Relaxed structures: Bi2CN2O2

Biaxial strain was applied to Bi2CN2O2 in the (10-10) plane. Positive strain is tensile. The atoms and the rest of the lattice relaxed, so that the only stress is the imposed one.

Bi2CN2O2 (P-3m1), relaxed in HSE06 (VASP):
{"group": "P-3m1", "cell": {"a": 3.918, "c": 8.19}, "sites": [["Bi", "2d", "1/3", "2/3", 0.3178], ["C", "1a", 0, 0, 0], ["N", "2c", 0, 0, 0.1497], ["O", "2d", "1/3", "2/3", 0.5951]]}

Bi2CN2O2 (P-3m1), relaxed in BEEF-vdW (VASP):
{"group": "P-3m1", "cell": {"a": 3.967, "c": 8.355}, "sites": [["Bi", "2d", "1/3", "2/3", 0.317], ["C", "1a", 0, 0, 0], ["N", "2c", 0, 0, 0.1479], ["O", "2d", "1/3", "2/3", 0.5961]]}

Bi2CN2O2 (P-3m1), -2.4% biaxial strain in the (10-10) plane, relaxed in HSE06 (VASP):
{"group": "C2/m", "cell": {"a": 6.976, "b": 3.823, "c": 7.994, "beta": 90.23}, "sites": [["Bi", "4i", 0.1708, 0.5, 0.6837], ["C", "2a", 0, 0, 0], ["N", "4i", 0.0026, 0, 0.153], ["O", "4i", 0.162, 0.5, 0.4041]]}

Bi2CN2O2 (P-3m1), -2.4% biaxial strain in the (10-10) plane, relaxed in PBEsol (VASP):
{"group": "C2/m", "cell": {"a": 6.939, "b": 3.803, "c": 8.035, "beta": 90.06}, "sites": [["Bi", "4i", 0.1683, 0.5, 0.6846], ["C", "2a", 0, 0, 0], ["N", "4i", 0.0031, 0, 0.1534], ["O", "4i", 0.1609, 0.5, 0.4034]]}

Bi2CN2O2 (P-3m1), -2.4% biaxial strain in the (10-10) plane, relaxed in r2SCAN (VASP):
{"group": "C2/m", "cell": {"a": 6.979, "b": 3.824, "c": 8.04, "beta": 90.02}, "sites": [["Bi", "4i", 0.1687, 0.5, 0.3158], ["C", "2a", 0, 0, 0], ["N", "4i", 0.0042, 0, 0.8473], ["O", "4i", 0.1616, 0.5, 0.5962]]}

Bi2CN2O2 (P-3m1), -2.4% biaxial strain in the (10-10) plane, relaxed in BEEF-vdW (VASP):
{"group": "C2/m", "cell": {"a": 7.061, "b": 3.871, "c": 8.154, "beta": 90.1}, "sites": [["Bi", "4i", 0.1692, 0.5, 0.6842], ["C", "2a", 0, 0, 0], ["N", "4i", 0.0022, 0, 0.1512], ["O", "4i", 0.1614, 0.5, 0.4031]]}

Bi2CN2O2 (P-3m1), -1.2% biaxial strain in the (10-10) plane, relaxed in HSE06 (VASP):
{"group": "C2/m", "cell": {"a": 6.878, "b": 3.87, "c": 8.092, "beta": 90.1}, "sites": [["Bi", "4i", 0.1684, 0.5, 0.6828], ["C", "2a", 0, 0, 0], ["N", "4i", 0.0013, 0, 0.1513], ["O", "4i", 0.1642, 0.5, 0.4044]]}

Bi2CN2O2 (P-3m1), -1.2% biaxial strain in the (10-10) plane, relaxed in PBEsol (VASP):
{"group": "C2/m", "cell": {"a": 6.843, "b": 3.85, "c": 8.134, "beta": 90.04}, "sites": [["Bi", "4i", 0.1675, 0.5, 0.6839], ["C", "2a", 0, 0, 0], ["N", "4i", 0.0014, 0, 0.1517], ["O", "4i", 0.1637, 0.5, 0.4038]]}

Bi2CN2O2 (P-3m1), -1.2% biaxial strain in the (10-10) plane, relaxed in r2SCAN (VASP):
{"group": "C2/m", "cell": {"a": 6.882, "b": 3.871, "c": 8.139, "beta": 90.03}, "sites": [["Bi", "4i", 0.1676, 0.5, 0.6835], ["C", "2a", 0, 0, 0], ["N", "4i", 0.0015, 0, 0.151], ["O", "4i", 0.1639, 0.5, 0.4042]]}

Bi2CN2O2 (P-3m1), -1.2% biaxial strain in the (10-10) plane, relaxed in BEEF-vdW (VASP):
{"group": "C2/m", "cell": {"a": 6.964, "b": 3.919, "c": 8.255, "beta": 90.02}, "sites": [["Bi", "4i", 0.1676, 0.5, 0.6835], ["C", "2a", 0, 0, 0], ["N", "4i", 0.0012, 0, 0.1495], ["O", "4i", 0.164, 0.5, 0.4035]]}

Bi2CN2O2 (P-3m1), +1.2% biaxial strain in the (10-10) plane, relaxed in HSE06 (VASP):
{"group": "C2/m", "cell": {"a": 6.694, "b": 3.964, "c": 8.289, "beta": 90.1}, "sites": [["Bi", "4i", 0.1653, 0.5, 0.3184], ["C", "2a", 0, 0, 0], ["N", "4i", 0.0009, 0, 0.1481], ["O", "4i", 0.1694, 0.5, 0.5946]]}

Bi2CN2O2 (P-3m1), +1.2% biaxial strain in the (10-10) plane, relaxed in PBEsol (VASP):
{"group": "C2/m", "cell": {"a": 6.655, "b": 3.943, "c": 8.332, "beta": 90.04}, "sites": [["Bi", "4i", 0.166, 0.5, 0.3172], ["C", "2a", 0, 0, 0], ["N", "4i", 0.0012, 0, 0.1485], ["O", "4i", 0.1699, 0.5, 0.5952]]}

Bi2CN2O2 (P-3m1), +1.2% biaxial strain in the (10-10) plane, relaxed in r2SCAN (VASP):
{"group": "C2/m", "cell": {"a": 6.692, "b": 3.965, "c": 8.337, "beta": 90.02}, "sites": [["Bi", "4i", 0.1658, 0.5, 0.3177], ["C", "2a", 0, 0, 0], ["N", "4i", 0.0016, 0, 0.1478], ["O", "4i", 0.1696, 0.5, 0.5949]]}

Bi2CN2O2 (P-3m1), +1.2% biaxial strain in the (10-10) plane, relaxed in BEEF-vdW (VASP):
{"group": "C2/m", "cell": {"a": 6.778, "b": 4.014, "c": 8.455, "beta": 90.0}, "sites": [["Bi", "4i", 0.1659, 0.5, 0.3175], ["C", "2a", 0, 0, 0], ["N", "4i", 0.001, 0, 0.1463], ["O", "4i", 0.1695, 0.5, 0.5957]]}

Bi2CN2O2 (P-3m1), +2.4% biaxial strain in the (10-10) plane, relaxed in HSE06 (VASP):
{"group": "C2/m", "cell": {"a": 6.605, "b": 4.011, "c": 8.387, "beta": 90.18}, "sites": [["Bi", "4i", 0.164, 0.5, 0.319], ["C", "2a", 0, 0, 0], ["N", "4i", 0.0017, 0, 0.1465], ["O", "4i", 0.1722, 0.5, 0.5941]]}

Bi2CN2O2 (P-3m1), +2.4% biaxial strain in the (10-10) plane, relaxed in PBEsol (VASP):
{"group": "C2/m", "cell": {"a": 6.563, "b": 3.99, "c": 8.431, "beta": 90.07}, "sites": [["Bi", "4i", 0.1654, 0.5, 0.3177], ["C", "2a", 0, 0, 0], ["N", "4i", 0.0021, 0, 0.1469], ["O", "4i", 0.1734, 0.5, 0.5946]]}

Bi2CN2O2 (P-3m1), +2.4% biaxial strain in the (10-10) plane, relaxed in r2SCAN (VASP):
{"group": "C2/m", "cell": {"a": 6.599, "b": 4.012, "c": 8.436, "beta": 90.07}, "sites": [["Bi", "4i", 0.165, 0.5, 0.3182], ["C", "2a", 0, 0, 0], ["N", "4i", 0.0026, 0, 0.1462], ["O", "4i", 0.1728, 0.5, 0.5944]]}

Bi2CN2O2 (P-3m1), +2.4% biaxial strain in the (10-10) plane, relaxed in BEEF-vdW (VASP):
{"group": "C2/m", "cell": {"a": 6.689, "b": 4.062, "c": 8.556, "beta": 90.01}, "sites": [["Bi", "4i", 0.1652, 0.5, 0.3179], ["C", "2a", 0, 0, 0], ["N", "4i", 0.0018, 0, 0.1447], ["O", "4i", 0.1726, 0.5, 0.5954]]}

Bi2CN2O2 (P-3m1), +2.4% biaxial strain in the (10-10) plane, other dimensions held, relaxed in HSE06 (VASP):
{"group": "C2/m", "cell": {"a": 6.785, "b": 4.011, "c": 8.387, "beta": 90.0}, "sites": [["Bi", "4i", 0.1654, 0.5, 0.3201], ["C", "2a", 0, 0, 0], ["N", "4i", 0.0009, 0, 0.1467], ["O", "4i", 0.1688, 0.5, 0.594]]}

Bi2CN2O2 (P-3m1), +2.4% biaxial strain in the (10-10) plane, other dimensions held, relaxed in PBEsol (VASP):
{"group": "C2/m", "cell": {"a": 6.749, "b": 3.99, "c": 8.431, "beta": 90.0}, "sites": [["Bi", "4i", 0.1661, 0.5, 0.3188], ["C", "2a", 0, 0, 0], ["N", "4i", 0.0006, 0, 0.1471], ["O", "4i", 0.1694, 0.5, 0.5949]]}

Bi2CN2O2 (P-3m1), +2.4% biaxial strain in the (10-10) plane, other dimensions held, relaxed in r2SCAN (VASP):
{"group": "C2/m", "cell": {"a": 6.786, "b": 4.012, "c": 8.436, "beta": 90.0}, "sites": [["Bi", "4i", 0.1659, 0.5, 0.3193], ["C", "2a", 0, 0, 0], ["N", "4i", 0.001, 0, 0.1465], ["O", "4i", 0.1691, 0.5, 0.5945]]}

Bi2CN2O2 (P-3m1), +2.4% biaxial strain in the (10-10) plane, other dimensions held, relaxed in BEEF-vdW (VASP):
{"group": "C2/m", "cell": {"a": 6.87, "b": 4.062, "c": 8.556, "beta": 90.0}, "sites": [["Bi", "4i", 0.1659, 0.5, 0.319], ["C", "2a", 0, 0, 0], ["N", "4i", 0.0005, 0, 0.1449], ["O", "4i", 0.1691, 0.5, 0.5953]]}
